Relaxed structures from a DFT study of Zr on Ti's site in PbTiO3 (P4mm)

They can include metastable forms and reference structures, such as a clean host or a free molecule. Learned potentials proposed many of the starting structures, and made any amorphous part.

A periodic cell (O36Pb12Ti11Zr), relaxed in r2SCAN:
60
Lattice="7.6846 -3.8423 4.4826 3.8423 7.6846 -4.4826 -3.8423 7.6846 4.4826" pbc="T T T"
O 3.826 5.741 -2.812
Ti 5.757 5.73 -2.371
O 5.753 5.746 -0.606
O 1.919 5.795 -0.59
O 1.895 9.6 -0.606
O 1.916 1.931 -0.521
Pb 7.685 3.834 0.066
Pb 11.464 3.79 0.057
Pb -0.054 3.891 0.07
Pb 3.879 3.891 0.063
Pb -0.036 7.703 0.105
Pb 3.829 7.704 0.1
Pb 7.664 7.697 0.1
Pb -0.028 11.505 0.093
Pb 3.842 11.514 0.107
O 1.913 -0.085 1.622
O -0.091 1.914 1.627
O 3.924 1.918 1.625
O 1.912 3.927 1.63
O 5.775 -0.008 1.681
O 7.695 1.907 1.66
O 5.775 3.85 1.667
O 9.58 3.829 1.66
O -0.013 5.784 1.687
O 3.843 5.776 1.677
O 7.666 5.764 1.65
O 1.91 7.7 1.675
O 5.762 7.674 1.681
O -0.018 9.602 1.718
O 3.825 9.605 1.687
O 1.908 11.508 1.672
Zr 1.917 1.921 2.115
Ti 5.798 1.926 2.115
Ti 9.606 1.921 2.137
Ti 1.915 5.799 2.125
Ti 5.755 5.762 2.127
Ti 9.561 5.76 2.114
Ti 1.911 9.606 2.143
Ti 5.761 9.601 2.081
O 5.741 -1.921 3.897
O 5.79 1.935 3.882
O -1.921 5.726 3.904
O 1.922 5.787 3.89
O 5.779 5.762 3.889
O 1.944 9.607 3.899
O 5.774 9.598 3.854
O 1.915 1.923 4.063
Pb 3.844 3.848 4.614
Pb 0.048 7.636 4.551
Pb 3.864 7.67 4.583
O 5.743 0.009 6.154
O 3.853 1.925 6.168
O 1.922 3.853 6.175
O 5.751 3.853 6.204
O 0.003 5.743 6.157
O 3.848 5.76 6.19
O 5.752 7.673 6.189
Ti 5.759 1.914 6.631
Ti 1.917 5.766 6.623
Ti 5.756 5.763 6.679

A periodic cell (O36Pb12Ti11Zr, charge +2), relaxed in r2SCAN:
60
Lattice="7.6846 -3.8423 4.4826 3.8423 7.6846 -4.4826 -3.8423 7.6846 4.4826" pbc="T T T"
O 3.82 5.725 -2.813
Ti 5.749 5.741 -2.402
O 5.721 5.733 -0.622
O 1.988 5.846 -0.565
O 1.853 9.598 -0.556
O 2.01 1.935 -0.476
Pb 3.925 4.049 -0.014
Pb 7.632 3.854 0.094
Pb 7.676 7.612 0.081
Pb -0.027 7.738 0.125
Pb 3.77 7.706 0.119
Pb -0.024 11.469 0.104
Pb 3.785 11.498 0.112
O 1.906 -0.119 1.569
Zr 1.756 1.915 1.575
O 1.896 3.963 1.578
O 3.837 5.823 1.646
O 5.719 0.007 1.709
O -0.181 1.905 1.71
O 7.69 1.895 1.741
O 5.718 3.838 1.7
O 9.556 3.823 1.672
O 7.616 5.729 1.706
O -0.031 5.798 1.689
O 1.916 7.712 1.679
O 5.773 7.713 1.667
O -0.022 9.613 1.736
O 3.848 9.602 1.731
O 1.921 11.495 1.664
O 3.825 1.926 2.079
Ti 1.893 5.781 2.107
Ti 5.855 1.939 2.179
Ti 9.616 1.926 2.152
Ti 5.728 5.79 2.166
Ti 9.493 5.756 2.166
Ti 1.907 9.605 2.192
Ti 5.754 9.591 2.204
O 2.946 1.94 3.281
O 5.694 -1.977 3.897
O 5.852 1.933 3.943
O -1.892 5.679 3.912
O 1.891 5.789 3.889
O 5.739 5.807 3.928
O 1.872 9.607 3.957
O 5.766 9.608 3.972
Pb 7.503 0.17 4.515
Pb 0.101 7.477 4.463
Pb 7.485 11.368 4.486
Pb 3.879 3.912 4.611
Pb 3.84 7.662 4.63
O 0.002 5.692 6.102
O 5.717 0.003 6.157
O 3.819 1.936 6.191
O 1.935 3.804 6.157
O 5.746 3.876 6.248
O 5.748 7.672 6.236
O 3.841 5.791 6.266
Ti 5.717 1.917 6.635
Ti 1.913 5.736 6.63
Ti 5.767 5.774 6.686

A periodic cell (O69Pb23Ti22Zr), relaxed in r2SCAN:
115
Lattice="-11.5269 3.8423 0 0 -11.5269 4.4826 -3.8423 7.6846 8.9651" pbc="T T T"
Pb -0.049 -0.047 0.074
O -9.605 3.757 1.627
O -3.846 -1.932 1.672
O -9.605 -0.019 1.663
O -5.758 -0.006 1.675
O -1.941 -0.012 1.674
O -11.538 1.902 1.678
O -7.676 1.901 1.675
O -3.857 1.912 1.668
Ti -9.606 -1.925 2.137
Ti -5.76 -1.921 2.125
Ti -1.926 -1.925 2.135
Ti -9.607 1.886 2.126
Ti -5.766 1.918 2.14
Ti -1.957 1.919 2.132
O -5.738 -5.76 3.893
O -1.922 -5.762 3.891
O -9.604 -1.895 3.891
O -5.762 -1.921 3.886
O -1.927 -1.925 3.894
O -9.606 1.915 3.888
O -5.758 1.915 3.898
O -1.931 1.916 3.894
O -9.606 -5.759 3.952
O -9.61 5.76 4.059
Pb -7.637 -7.727 4.558
Pb -3.843 -7.679 4.581
Pb -11.574 -3.789 4.558
Pb -7.635 -3.786 4.558
Pb -3.833 -3.828 4.583
Pb -11.531 0.022 4.583
Pb -7.677 0.019 4.584
Pb -3.838 0.004 4.588
Pb -11.531 3.848 4.608
Pb -7.686 3.842 4.611
Pb -3.841 3.843 4.59
O -11.615 -5.764 6.11
O -7.599 -5.757 6.115
O -9.606 -3.752 6.115
O -5.747 -7.69 6.166
O -1.938 -7.673 6.168
O -3.827 -5.749 6.155
O -5.746 -3.824 6.165
O -1.926 -3.831 6.169
O -11.534 -1.897 6.164
O -7.673 -1.897 6.168
O -3.839 -1.907 6.169
O -9.606 0.02 6.155
O -5.755 0.007 6.168
O -11.529 1.925 6.176
O -7.684 1.922 6.181
O -3.845 1.923 6.171
O -13.45 3.845 6.174
O -9.605 3.831 6.185
O -5.758 3.842 6.174
O -11.543 5.765 6.187
O -7.673 5.765 6.182
O -13.453 7.681 6.173
Zr -9.608 -5.761 6.604
Ti -5.726 -5.754 6.619
Ti -1.916 -5.751 6.627
Ti -9.604 -1.881 6.619
Ti -5.756 -1.909 6.631
Ti -1.923 -1.916 6.626
Ti -9.608 1.924 6.635
Ti -5.761 1.92 6.627
Ti -13.458 5.762 6.635
Ti -9.609 5.764 6.586
Ti -5.758 5.762 6.622
O -5.752 -5.757 8.381
O -13.453 -1.905 8.387
O -9.609 -1.909 8.38
O -5.753 -1.914 8.39
O -13.45 1.923 8.383
O -9.615 1.912 8.394
O -5.762 1.916 8.385
O -13.46 5.751 8.393
O -9.61 5.758 8.356
O -5.754 5.76 8.382
O -13.45 9.577 8.374
Pb -11.533 -3.843 9.093
Pb -7.682 -3.841 9.089
Pb -3.84 -3.833 9.085
Pb -11.537 0.005 9.085
Pb -7.686 -0.002 9.072
Pb -3.84 -0.009 9.085
Pb -11.532 3.835 9.078
Pb -7.691 3.842 9.062
Pb -3.849 3.828 9.066
Pb -11.522 7.667 9.057
Pb -7.7 7.676 9.053
O -7.688 -1.919 10.646
O -7.687 1.92 10.64
O -9.609 3.84 10.645
O -5.773 3.838 10.645
O -11.526 5.758 10.647
O -3.841 -5.759 10.653
O -9.608 -3.829 10.663
O -5.762 -3.842 10.657
O -11.529 -1.915 10.656
O -3.837 -1.919 10.68
O -13.45 0.009 10.678
O -9.609 0.004 10.653
O -5.766 0 10.654
O -11.535 1.922 10.678
O -3.847 1.916 10.654
O -13.448 3.833 10.673
Ti -13.45 -1.923 11.104
Ti -9.606 -1.915 11.101
Ti -5.768 -1.919 11.104
Ti -9.603 1.923 11.104
Ti -5.77 1.924 11.096
Ti -13.448 1.923 11.151
O -9.612 -1.912 12.861
O -5.79 -1.92 12.858

A periodic cell (O36Pb12Ti11Zr), relaxed in HSE06:
60
Lattice="7.6846 -3.8423 4.4826 3.8423 7.6846 -4.4826 -3.8423 7.6846 4.4826" pbc="T T T"
Pb 3.781 7.636 -4.394
O 3.821 5.741 -2.814
Ti 5.757 5.731 -2.366
O 1.916 1.929 -0.555
O 5.752 5.746 -0.641
O 1.916 5.791 -0.622
O 1.896 9.601 -0.635
Pb 7.685 3.837 0.099
Pb -0.059 3.888 0.101
Pb 3.88 3.888 0.1
Pb -0.032 7.706 0.136
Pb 3.837 7.707 0.131
Pb 7.667 7.696 0.132
Pb -0.03 11.506 0.124
Pb 3.847 11.509 0.135
O 1.912 -0.087 1.624
O -0.093 1.916 1.628
O 3.922 1.917 1.627
O 1.91 3.932 1.628
O 5.774 -0.011 1.673
O 7.691 1.908 1.655
O 9.582 3.83 1.657
O 5.776 3.85 1.661
O -0.014 5.783 1.683
O 3.847 5.778 1.669
O 7.669 5.766 1.65
O 1.913 7.699 1.668
O 5.767 7.675 1.678
O -0.017 9.603 1.713
O 3.827 9.604 1.681
O 1.908 11.509 1.665
Zr 1.915 1.922 2.124
Ti 5.793 1.926 2.121
Ti 9.6 1.924 2.144
Ti 1.918 5.799 2.13
Ti 5.758 5.763 2.134
Ti 9.563 5.763 2.125
Ti 1.914 9.605 2.146
Ti 5.759 9.602 2.095
O 5.788 1.933 3.848
O 5.771 9.598 3.824
O 5.742 -1.922 3.865
O -1.925 5.728 3.875
O 1.922 5.781 3.856
O 5.775 5.76 3.855
O 1.942 9.605 3.864
O 1.922 1.922 4.043
Pb 3.843 3.846 4.645
Pb 0.044 7.638 4.585
Pb 3.863 7.67 4.613
O 0.004 5.741 6.149
O 5.744 0.012 6.151
O 3.851 1.927 6.167
O 1.925 3.853 6.171
O 5.753 3.852 6.197
O 3.848 5.757 6.187
O 5.751 7.674 6.187
Ti 5.758 1.917 6.641
Ti 1.918 5.765 6.631
Ti 5.757 5.763 6.682

A periodic cell (O36Pb12Ti11Zr, charge +2), relaxed in HSE06:
60
Lattice="7.6846 -3.8423 4.4826 3.8423 7.6846 -4.4826 -3.8423 7.6846 4.4826" pbc="T T T"
O 3.812 5.721 -2.817
Ti 5.741 5.745 -2.399
O 5.718 5.733 -0.658
O 1.98 5.835 -0.589
O 1.847 9.596 -0.593
O 1.995 1.932 -0.482
Pb 3.927 4.062 0.015
Pb 7.634 3.85 0.121
Pb 7.675 7.633 0.119
Pb -0.03 11.463 0.139
Pb -0.031 7.746 0.161
Pb 3.766 7.705 0.159
Pb 3.782 11.504 0.157
O 1.902 -0.122 1.559
Zr 1.759 1.915 1.572
O 1.89 3.967 1.566
O 3.84 5.82 1.638
O 5.728 0.008 1.704
O -0.178 1.906 1.703
O 7.693 1.893 1.736
O 5.725 3.834 1.695
O 9.554 3.814 1.666
O 7.622 5.733 1.696
O -0.04 5.801 1.682
O 1.912 7.71 1.672
O 5.768 7.717 1.672
O -0.03 9.611 1.744
O 3.85 9.604 1.727
O 1.918 11.497 1.66
O 3.84 1.928 2.044
Ti 1.887 5.777 2.108
Ti 5.871 1.939 2.187
Ti 9.614 1.921 2.169
Ti 5.737 5.79 2.161
Ti 9.499 5.752 2.165
Ti 1.907 9.605 2.19
Ti 5.752 9.595 2.213
O 2.994 1.946 3.227
O 5.691 -1.971 3.866
O 5.864 1.933 3.913
O -1.904 5.691 3.887
O 1.885 5.785 3.852
O 5.735 5.801 3.882
O 1.878 9.606 3.914
O 5.766 9.605 3.946
Pb 7.497 0.179 4.547
Pb 0.109 7.463 4.496
Pb 7.477 11.355 4.518
Pb 3.88 3.906 4.652
Pb 3.845 7.655 4.658
O 0.003 5.698 6.1
O 5.714 0.007 6.157
O 3.816 1.939 6.197
O 1.931 3.808 6.162
O 5.745 7.661 6.243
O 5.744 3.881 6.256
O 3.847 5.787 6.266
Ti 5.712 1.92 6.649
Ti 1.918 5.739 6.639
Ti 5.765 5.771 6.706

A periodic cell (O36Pb12Ti11Zr, charge +2), relaxed in DD-RSH-CAM:
60
Lattice="7.6846 -3.8423 4.4826 3.8423 7.6846 -4.4826 -3.8423 7.6846 4.4826" pbc="T T T"
O 3.808 5.716 -2.814
Ti 5.737 5.746 -2.402
O 5.707 5.724 -0.672
O 1.987 5.833 -0.602
O 1.842 9.598 -0.605
O 1.977 1.928 -0.487
Pb 3.928 4.068 0.034
Pb 7.638 3.856 0.134
Pb 7.68 7.634 0.135
Pb -0.033 7.744 0.17
Pb 3.762 7.702 0.18
Pb -0.03 11.459 0.155
Pb 3.782 11.507 0.181
O 1.891 -0.126 1.575
Zr 1.755 1.915 1.566
O 1.882 3.971 1.576
O 3.842 5.818 1.633
O 5.742 -0.001 1.708
O -0.187 1.912 1.703
O 7.695 1.892 1.734
O 5.741 3.839 1.696
O 9.554 3.817 1.672
O 7.622 5.741 1.694
O -0.045 5.807 1.683
O 1.915 7.712 1.666
O 5.768 7.719 1.685
O 3.85 9.603 1.732
O 1.919 11.494 1.656
O -0.035 9.607 1.75
O 3.854 1.927 1.977
Ti 1.884 5.776 2.097
Ti 5.872 1.937 2.172
Ti 9.611 1.922 2.167
Ti 5.74 5.79 2.161
Ti 9.5 5.757 2.165
Ti 1.908 9.605 2.196
Ti 5.751 9.594 2.22
O 3.039 1.946 3.162
O 1.873 5.792 3.83
O 5.685 -1.966 3.865
O 5.862 1.928 3.889
O -1.9 5.694 3.878
O 5.736 5.797 3.869
O 1.894 9.604 3.9
O 5.772 9.607 3.94
Pb 0.116 7.455 4.52
Pb 7.472 11.348 4.538
Pb 7.49 0.193 4.561
Pb 3.879 3.907 4.665
Pb 3.846 7.649 4.675
O 0.004 5.698 6.1
O 5.711 0.016 6.158
O 3.813 1.942 6.191
O 1.929 3.807 6.178
O 5.743 7.656 6.247
O 5.74 3.883 6.254
O 3.845 5.779 6.266
Ti 5.712 1.923 6.653
Ti 1.917 5.736 6.65
Ti 5.758 5.77 6.711

A periodic cell (O36Pb12Ti11Zr), relaxed in DD-RSH-CAM:
60
Lattice="7.6846 -3.8423 4.4826 3.8423 7.6846 -4.4826 -3.8423 7.6846 4.4826" pbc="T T T"
Pb 3.783 7.637 -4.374
O 3.819 5.739 -2.813
Ti 5.756 5.729 -2.369
O 5.751 5.742 -0.657
O 1.895 9.6 -0.651
O 1.916 1.929 -0.571
O 1.915 5.789 -0.636
Pb 7.685 3.838 0.114
Pb -0.058 3.886 0.12
Pb 3.878 3.888 0.119
Pb 3.836 7.706 0.145
Pb 7.667 7.695 0.146
Pb -0.031 11.505 0.139
Pb 3.845 11.51 0.149
Pb -0.032 7.706 0.151
O 1.912 -0.09 1.629
O -0.096 1.917 1.631
O 3.925 1.918 1.631
O 1.91 3.935 1.633
O 5.776 -0.013 1.673
O 7.691 1.908 1.655
O 9.581 3.829 1.657
O 5.778 3.851 1.662
O -0.016 5.784 1.683
O 3.847 5.781 1.67
O 7.669 5.767 1.65
O 1.914 7.7 1.668
O 5.767 7.677 1.675
O -0.017 9.603 1.713
O 3.828 9.604 1.678
O 1.909 11.509 1.665
Zr 1.914 1.922 2.128
Ti 5.794 1.925 2.118
Ti 9.599 1.923 2.142
Ti 1.917 5.8 2.127
Ti 5.76 5.764 2.129
Ti 9.563 5.763 2.122
Ti 1.915 9.605 2.143
Ti 5.76 9.602 2.093
O 5.743 -1.924 3.85
O 5.791 1.931 3.833
O 1.92 5.784 3.84
O 5.776 5.761 3.838
O 1.941 9.605 3.848
O 5.772 9.6 3.809
O -1.926 5.73 3.86
O 1.922 1.922 4.036
Pb 0.043 7.64 4.605
Pb 3.864 7.669 4.629
Pb 3.845 3.847 4.658
O 0.005 5.74 6.149
O 5.742 0.013 6.152
O 3.85 1.927 6.164
O 1.926 3.852 6.167
O 5.753 3.853 6.197
O 3.849 5.757 6.188
O 5.751 7.673 6.187
Ti 5.756 1.917 6.639
Ti 1.918 5.763 6.628
Ti 5.757 5.763 6.679
